Computed properties of In2PbCl6 (R3)

In2PbCl6 was built from In2PbBr6 (R3) by replacing Br by Cl.

Method
The geometry is from r2SCAN (our DFT code, 500 eV cutoff) under symmetry constraints. Single-point runs followed with the hybrid HSE06 (VASP). Values from PBEsol (our DFT code) follow a separate relaxation.

Computing times, on virtual CPUs of a shared AMD EPYC server
Method | k-points | One run
r2SCAN (our DFT code) | 5×5×5 | 64 s on 1 CPU
PBEsol (our DFT code) | 5×5×5 | 33 s on 1 CPU
r2SCAN+rVV10 (VASP) | 5×5×5 | not given
DD-r2SCANH+SOC (our DFT code) | 3×3×3 | 3.4 min on 4 CPUs
HSE06 (VASP) | 2×2×2 | not given
One run is the wall time to compute the 9-atom cell from scratch, at fixed geometry with those k-points, plus any analysis of its bands, orbitals and charges, which differs between methods. One run of DD-r2SCANH+SOC (our DFT code) leaves out the run for its permittivity. Semilocal runs correct the energies, forces and stresses of HSE06 (VASP) for a coarse k-mesh, and a single run's time leaves them out.

Spin-orbit coupling is left out of the properties listed below, though the crystal holds Pb. The HSE06 k-mesh is coarse, which can put its gap about 0.05 eV off.

Properties
Band gap (eV): r2SCAN gives 3.10, HSE06 gives 3.75, PBEsol gives 2.53
Formation energy (eV/atom): r2SCAN gives −1.291, PBEsol gives −1.092
Volume per atom (Å³): r2SCAN gives 29.10, PBEsol gives 28.40
Mean static permittivity: PBEsol gives 14.5

In r2SCAN the gap is indirect; the valence edge is mainly In s and Cl p; the conduction edge is mainly In s and Cl p. Local-orbital vdW-DF-C09 in the program SIESTA disagrees on the volume per atom, giving 25.89 Å³.

Stability
At 0 K, r2SCAN finds no imaginary vibration at the zone centre.

Structure
The crystal is trigonal (R3). Its primitive cell in JSON:
{"lattice_angstrom": [[3.6021, 2.0797, 5.8268], [-3.6021, 2.0797, 5.8268], [0.0, -4.1593, 5.8268]], "species": ["Cl", "Cl", "Cl", "Cl", "Cl", "Cl", "In", "In", "Pb"], "fractional": [[0.649, 0.4691, 0.0407], [0.4691, 0.0407, 0.649], [0.0407, 0.649, 0.4691], [0.5813, 0.9774, 0.1104], [0.9774, 0.1104, 0.5813], [0.1104, 0.5813, 0.9774], [0.7961, 0.7961, 0.7961], [0.5242, 0.5242, 0.5242], [0.0059, 0.0059, 0.0059]]}